Relaxed structures: Hf4C3S

One point defect at a time was put into Hf4C3S: C vacancy (site 1 of 2); C-on-S antisite. The perfect cell has 48 atoms. Its lattice was held, and the atoms relaxed.

Hf4C3S (P63/mmc), relaxed in r2SCAN:
{"group": "P6_3/mmc", "cell": {"a": 3.341, "c": 22.681}, "sites": [["C", "2a", 0, 0, 0], ["C", "4f", "1/3", "2/3", 0.1194], ["Hf", "4e", 0, 0, 0.1685], ["Hf", "4f", "1/3", "2/3", 0.5561], ["S", "2d", "1/3", "2/3", 0.75]]}

Hf4C3S (P63/mmc), relaxed in PBEsol:
{"group": "P6_3/mmc", "cell": {"a": 3.313, "c": 22.526}, "sites": [["C", "2a", 0, 0, 0], ["C", "4f", "1/3", "2/3", 0.1187], ["Hf", "4e", 0, 0, 0.1689], ["Hf", "4f", "1/3", "2/3", 0.5563], ["S", "2d", "1/3", "2/3", 0.75]]}

A neutral C vacancy (site 1 of 2) in Hf4C3S (P63/mmc), 48-atom cell, relaxed in r2SCAN:
{"group": "P-31m", "cell": {"a": 5.787, "c": 22.681}, "sites": [["C", "1b", 0, 0, 0.5], ["C", "2c", "1/3", "2/3", 0], ["C", "2d", "1/3", "2/3", 0.5], ["C", "6k", 0, 0.3334, 0.6194], ["C", "6k", 0, 0.3342, 0.8821], ["Hf", "2e", 0, 0, 0.1682], ["Hf", "2e", 0, 0, 0.3317], ["Hf", "4h", "1/3", "2/3", 0.1711], ["Hf", "4h", "1/3", "2/3", 0.3316], ["Hf", "6k", 0, 0.3334, 0.444], ["Hf", "6k", 0, 0.3503, 0.0595], ["S", "6k", 0, 0.3322, 0.2503]]}

A neutral C vacancy (site 1 of 2) in Hf4C3S (P63/mmc), 48-atom cell, relaxed in PBEsol:
{"group": "P-31m", "cell": {"a": 5.739, "c": 22.526}, "sites": [["C", "1b", 0, 0, 0.5], ["C", "2c", "1/3", "2/3", 0], ["C", "2d", "1/3", "2/3", 0.5], ["C", "6k", 0, 0.3334, 0.6187], ["C", "6k", 0, 0.3341, 0.8825], ["Hf", "2e", 0, 0, 0.1688], ["Hf", "2e", 0, 0, 0.3313], ["Hf", "4h", "1/3", "2/3", 0.1715], ["Hf", "4h", "1/3", "2/3", 0.3312], ["Hf", "6k", 0, 0.3334, 0.4437], ["Hf", "6k", 0, 0.3488, 0.0595], ["S", "6k", 0, 0.3323, 0.2503]]}

A neutral C-on-S antisite in Hf4C3S (P63/mmc), 48-atom cell, relaxed in r2SCAN:
{"group": "P-62m", "cell": {"a": 5.787, "c": 22.681}, "sites": [["C", "1a", 0, 0, 0], ["C", "2e", 0, 0, 0.3674], ["C", "4h", "1/3", "2/3", 0.3672], ["C", "6i", 0, 0.3364, 0.126], ["C", "6i", 0, 0.6672, 0.2463], ["Hf", "2e", 0, 0, 0.1911], ["Hf", "4h", "1/3", "2/3", 0.1895], ["Hf", "6i", 0, 0.3341, 0.304], ["Hf", "6i", 0, 0.6667, 0.4173], ["Hf", "6i", 0, 0.685, 0.0748], ["S", "2c", "1/3", "2/3", 0], ["S", "3g", 0, 0.3335, 0.5]]}

A neutral C-on-S antisite in Hf4C3S (P63/mmc), 48-atom cell, relaxed in PBEsol:
{"group": "P-62m", "cell": {"a": 5.739, "c": 22.526}, "sites": [["C", "1a", 0, 0, 0], ["C", "2e", 0, 0, 0.3668], ["C", "4h", "1/3", "2/3", 0.3667], ["C", "6i", 0, 0.3367, 0.1266], ["C", "6i", 0, 0.6671, 0.2465], ["Hf", "2e", 0, 0, 0.1907], ["Hf", "4h", "1/3", "2/3", 0.1895], ["Hf", "6i", 0, 0.3339, 0.3042], ["Hf", "6i", 0, 0.6667, 0.4178], ["Hf", "6i", 0, 0.6838, 0.0746], ["S", "2c", "1/3", "2/3", 0], ["S", "3g", 0, 0.3334, 0.5]]}
